Relaxed structures: Mg2Pt3Pd2

In Mg2Pt3Pd2, one Pt atom in 12 (next to 3 Mg, 5 Pd and 4 Pt) was replaced by Fe or Cu. All runs used one cell of 28 atoms, in which the atoms and the lattice relaxed.

Mg2Pt3Pd2 (C2/m), relaxed in PBEsol:
{"group": "C2/m", "cell": {"a": 8.596, "b": 3.986, "c": 6.266, "beta": 99.74}, "sites": [["Mg", "4i", 0.2065, 0.5, 0.155], ["Pd", "4i", 0.0792, 0.5, 0.718], ["Pt", "2a", 0, 0, 0], ["Pt", "4i", 0.1386, 0, 0.4283]]}

Mg2Pt3Pd2 (C2/m), relaxed in r2SCAN:
{"group": "C2/m", "cell": {"a": 8.632, "b": 4.009, "c": 6.306, "beta": 99.96}, "sites": [["Mg", "4i", 0.2055, 0.5, 0.1563], ["Pd", "4i", 0.0807, 0.5, 0.7204], ["Pt", "2a", 0, 0, 0], ["Pt", "4i", 0.1383, 0, 0.4278]]}

Mg2Pt3Pd2 (C2/m), relaxed in HSE06:
{"group": "C2/m", "cell": {"a": 8.592, "b": 4.031, "c": 6.314, "beta": 100.43}, "sites": [["Mg", "4i", 0.2046, 0.5, 0.1579], ["Pd", "4i", 0.0826, 0.5, 0.7214], ["Pt", "2a", 0, 0, 0], ["Pt", "4i", 0.1374, 0, 0.4282]]}

Fe substituting for Pt (next to 3 Mg, 5 Pd and 4 Pt) in Mg2Pt3Pd2 (C2/m), 1 in 12, spin-polarized, relaxed in PBEsol:
28
Lattice="-1.1046 3.9868 6.1762 -1.1046 -3.9868 6.1762 8.5466 0 -0.0225" pbc="T T T"
Pt 0.069 0 0.089
Mg 5.853 0 0.942
Pd 3.216 0 1.71
Fe 0.657 0 2.672
Pt 2.421 -1.933 3.484
Pt 6.77 0 3.477
Pt 2.421 1.933 3.484
Pd -0.113 -1.972 4.432
Pd 4.168 0 4.411
Pd -0.113 1.972 4.432
Mg 5.855 -2.01 5.207
Mg 1.599 0 5.238
Mg 5.855 2.01 5.207
Pt 3.169 -2.001 6.149
Pt 7.422 0 6.146
Pt 3.169 2.001 6.149
Mg 0.503 -1.956 7.099
Mg 4.766 0 7.129
Mg 0.503 1.956 7.099
Pd 6.481 -1.997 7.926
Pd 2.179 0 7.915
Pd 6.481 1.997 7.926
Pt 3.871 -2.001 8.802
Pt -0.393 0 8.838
Pt 3.871 2.001 8.802
Pt 5.632 0 9.711
Pd 3.047 0 10.587
Mg 0.469 0 11.376

Fe substituting for Pt (next to 3 Mg, 5 Pd and 4 Pt) in Mg2Pt3Pd2 (C2/m), 1 in 12, spin-polarized, relaxed in r2SCAN:
28
Lattice="-1.1398 4.0173 6.2255 -1.1398 -4.0173 6.2255 8.5674 0 -0.0677" pbc="T T T"
Pt 0.088 0 0.105
Mg 5.854 0 0.928
Pd 3.2 0 1.682
Fe 0.635 0 2.682
Pt 2.399 -1.934 3.487
Pt 6.777 0 3.462
Pt 2.399 1.934 3.487
Pd 4.166 0 4.43
Pd -0.131 -1.993 4.488
Pd -0.131 1.993 4.488
Mg 5.848 -2.03 5.207
Mg 5.848 2.03 5.207
Mg 1.598 0 5.27
Pt 7.398 0 6.148
Pt 3.148 -2.018 6.173
Pt 3.148 2.018 6.173
Mg 0.466 -1.952 7.142
Mg 0.466 1.952 7.142
Mg 4.728 0 7.162
Pd 6.447 -2.005 7.938
Pd 2.134 0 7.948
Pd 6.447 2.005 7.938
Pt 3.829 -2.019 8.843
Pt 3.829 2.019 8.843
Pt -0.444 0 8.908
Pt 5.593 0 9.757
Pd 3.006 0 10.659
Mg 0.423 0 11.447

Fe substituting for Pt (next to 3 Mg, 5 Pd and 4 Pt) in Mg2Pt3Pd2 (C2/m), 1 in 12, spin-polarized, relaxed in HSE06:
28
Lattice="-1.1693 4.0402 6.235 -1.1693 -4.0402 6.235 8.5434 0 -0.1127" pbc="T T T"
Pt 0.072 0 0.079
Mg 5.82 0 0.908
Pd 3.162 0 1.67
Fe 0.63 0 2.703
Pt 6.73 0 3.437
Pt 2.39 -1.978 3.483
Pt 2.39 1.978 3.483
Pd 4.129 0 4.415
Pd -0.144 -2.016 4.509
Pd -0.144 2.016 4.509
Mg 5.806 -2.037 5.165
Mg 1.571 0 5.244
Mg 5.806 2.037 5.165
Pt 7.346 0 6.114
Pt 3.102 -2.026 6.161
Pt 3.102 2.026 6.161
Mg 0.423 -1.959 7.146
Mg 0.423 1.959 7.146
Mg 4.67 0 7.154
Pd 6.378 -2.013 7.896
Pd 2.077 0 7.922
Pd 6.378 2.013 7.896
Pt 3.77 -2.031 8.821
Pt 3.77 2.031 8.821
Pt -0.489 0 8.914
Pt 5.537 0 9.731
Pd 2.963 0 10.661
Mg 0.373 0 11.452

Cu substituting for Pt (next to 3 Mg, 5 Pd and 4 Pt) in Mg2Pt3Pd2 (C2/m), 1 in 12, relaxed in PBEsol:
28
Lattice="-1.0877 3.9851 6.1609 -1.0877 -3.9851 6.1609 8.5603 0 0.0034" pbc="T T T"
Pt 0.036 0 0.042
Mg 5.855 0 0.964
Pd 3.233 0 1.747
Cu 0.691 0 2.636
Pt 2.458 -1.987 3.509
Pt 6.779 0 3.519
Pt 2.458 1.987 3.509
Pd -0.097 -1.982 4.415
Pd 4.176 0 4.413
Pd -0.097 1.982 4.415
Mg 5.878 -2.001 5.217
Mg 1.591 0 5.174
Mg 5.878 2.001 5.217
Pt 3.184 -1.988 6.16
Pt -1.086 0 6.154
Pt 3.184 1.988 6.16
Mg 0.513 -1.986 7.11
Mg 4.807 0 7.128
Mg 0.513 1.986 7.11
Pd 6.51 -2.007 7.915
Pd 2.203 0 7.891
Pd 6.51 2.007 7.915
Pt 3.912 -1.997 8.801
Pt -0.369 0 8.812
Pt 3.912 1.997 8.801
Pt 5.672 0 9.689
Pd 3.1 0 10.592
Mg 0.51 0 11.376

Cu substituting for Pt (next to 3 Mg, 5 Pd and 4 Pt) in Mg2Pt3Pd2 (C2/m), 1 in 12, relaxed in r2SCAN:
28
Lattice="-1.1108 4.0083 6.2019 -1.1108 -4.0083 6.2019 8.5879 0 -0.0237" pbc="T T T"
Pt 0.05 0 0.048
Mg 5.858 0 0.961
Pd 3.218 0 1.733
Cu 0.679 0 2.648
Pt 2.453 -1.995 3.52
Pt 6.793 0 3.52
Pt 2.453 1.995 3.52
Pd 4.185 0 4.44
Pd -0.102 -1.989 4.456
Pd -0.102 1.989 4.456
Mg 5.889 -2.016 5.223
Mg 1.594 0 5.198
Mg 5.889 2.016 5.223
Pt 3.175 -2 6.186
Pt 7.473 0 6.172
Pt 3.175 2 6.186
Mg 0.486 -1.989 7.153
Mg 4.793 0 7.166
Mg 0.486 1.989 7.153
Pd 6.5 -2.021 7.931
Pd 2.177 0 7.918
Pd 6.5 2.021 7.931
Pt 3.894 -2.01 8.839
Pt 3.894 2.01 8.839
Pt -0.4 0 8.868
Pt 5.661 0 9.734
Pd 3.086 0 10.662
Mg 0.484 0 11.438

Cu substituting for Pt (next to 3 Mg, 5 Pd and 4 Pt) in Mg2Pt3Pd2 (C2/m), 1 in 12, relaxed in HSE06:
28
Lattice="-1.1327 4.028 6.209 -1.1327 -4.028 6.209 8.5586 0 -0.0594" pbc="T T T"
Pt 0.042 0 0.043
Mg 5.826 0 0.948
Pd 3.188 0 1.709
Cu 0.661 0 2.651
Pt 2.437 -2.015 3.51
Pt 6.753 0 3.496
Pt 2.437 2.015 3.51
Pd 4.157 0 4.429
Pd -0.109 -2.003 4.475
Pd -0.109 2.003 4.475
Mg 5.852 -2.023 5.188
Mg 1.577 0 5.182
Mg 5.852 2.023 5.188
Pt 7.422 0 6.147
Pt 3.139 -2.01 6.173
Pt 3.139 2.01 6.173
Mg 0.449 -1.997 7.16
Mg 4.736 0 7.16
Mg 0.449 1.997 7.16
Pd 6.435 -2.027 7.901
Pd 2.123 0 7.899
Pd 6.435 2.027 7.901
Pt 3.838 -2.02 8.824
Pt 3.838 2.02 8.824
Pt -0.436 0 8.878
Pt 5.612 0 9.712
Pd 3.047 0 10.658
Mg 0.445 0 11.434
